Relaxed structures: NiMn

Biaxial strain was applied to NiMn in the (001) plane. Positive strain is tensile. The atoms and the rest of the lattice relaxed, so that the only stress is the imposed one.

NiMn (Pm-3m), -2% biaxial strain in the (001) plane, spin-polarized, relaxed in PBE (VASP):
{"group": "P4/mmm", "cell": {"a": 2.862, "c": 3.041}, "sites": [["Mn", "1d", 0.5, 0.5, 0.5], ["Ni", "1a", 0, 0, 0]]}

NiMn (Pm-3m), -2% biaxial strain in the (001) plane, spin-polarized, relaxed in LDA (CP2K):
{"group": "P4/mmm", "cell": {"a": 2.778, "c": 2.953}, "sites": [["Mn", "1d", 0.5, 0.5, 0.5], ["Ni", "1a", 0, 0, 0]]}

NiMn (Pm-3m), -1% biaxial strain in the (001) plane, spin-polarized, relaxed in PBE (VASP):
{"group": "P4/mmm", "cell": {"a": 2.891, "c": 2.974}, "sites": [["Mn", "1d", 0.5, 0.5, 0.5], ["Ni", "1a", 0, 0, 0]]}

NiMn (Pm-3m), -1% biaxial strain in the (001) plane, spin-polarized, relaxed in LDA (CP2K):
{"group": "P4/mmm", "cell": {"a": 2.806, "c": 2.887}, "sites": [["Mn", "1d", 0.5, 0.5, 0.5], ["Ni", "1a", 0, 0, 0]]}

NiMn (Pm-3m), +1% biaxial strain in the (001) plane, spin-polarized, relaxed in PBE (VASP):
{"group": "P4/mmm", "cell": {"a": 2.95, "c": 2.875}, "sites": [["Mn", "1d", 0.5, 0.5, 0.5], ["Ni", "1a", 0, 0, 0]]}

NiMn (Pm-3m), +1% biaxial strain in the (001) plane, spin-polarized, relaxed in LDA (CP2K):
{"group": "P4/mmm", "cell": {"a": 2.863, "c": 2.791}, "sites": [["Mn", "1d", 0.5, 0.5, 0.5], ["Ni", "1a", 0, 0, 0]]}

NiMn (Pm-3m), +2% biaxial strain in the (001) plane, spin-polarized, relaxed in PBE (VASP):
{"group": "P4/mmm", "cell": {"a": 2.979, "c": 2.837}, "sites": [["Mn", "1d", 0.5, 0.5, 0.5], ["Ni", "1a", 0, 0, 0]]}

NiMn (Pm-3m), +2% biaxial strain in the (001) plane, spin-polarized, relaxed in PBEsol (Quantum ESPRESSO):
{"group": "P4/mmm", "cell": {"a": 2.926, "c": 2.787}, "sites": [["Mn", "1d", 0.5, 0.5, 0.5], ["Ni", "1a", 0, 0, 0]]}

NiMn (Pm-3m), +2% biaxial strain in the (001) plane, spin-polarized, relaxed in r2SCAN (VASP):
{"group": "P4/mmm", "cell": {"a": 2.979, "c": 2.859}, "sites": [["Mn", "1d", 0.5, 0.5, 0.5], ["Ni", "1a", 0, 0, 0]]}

NiMn (Pm-3m), +2% biaxial strain in the (001) plane, spin-polarized, relaxed in LDA (CP2K):
{"group": "P4/mmm", "cell": {"a": 2.891, "c": 2.75}, "sites": [["Mn", "1d", 0.5, 0.5, 0.5], ["Ni", "1a", 0, 0, 0]]}

NiMn (Pm-3m), +2% biaxial strain in the (001) plane, other dimensions held, spin-polarized, relaxed in PBE (VASP):
{"group": "P4/mmm", "cell": {"a": 2.979, "c": 2.921}, "sites": [["Mn", "1d", 0.5, 0.5, 0.5], ["Ni", "1a", 0, 0, 0]]}

NiMn (Pm-3m), +2% biaxial strain in the (001) plane, other dimensions held, spin-polarized, relaxed in LDA (CP2K):
{"group": "P4/mmm", "cell": {"a": 2.891, "c": 2.834}, "sites": [["Mn", "1d", 0.5, 0.5, 0.5], ["Ni", "1a", 0, 0, 0]]}
